Relaxed structures: Zn3Sb2

In Zn3Sb2, every Zn atom was replaced by Mg, Cd or Hg. Each began in the structure of Zn3Sb2, and the atoms and the lattice relaxed within its symmetry.

Mg3Sb2 (Pn-3m), unstable to distortion according to a learned potential, relaxed in PBEsol (GPAW):
{"group": "Pn-3m", "origin": 2, "cell": {"a": 6.592}, "sites": [["Mg", "6d", 0.25, 0.25, 0.75], ["Sb", "4b", 0, 0, 0]]}
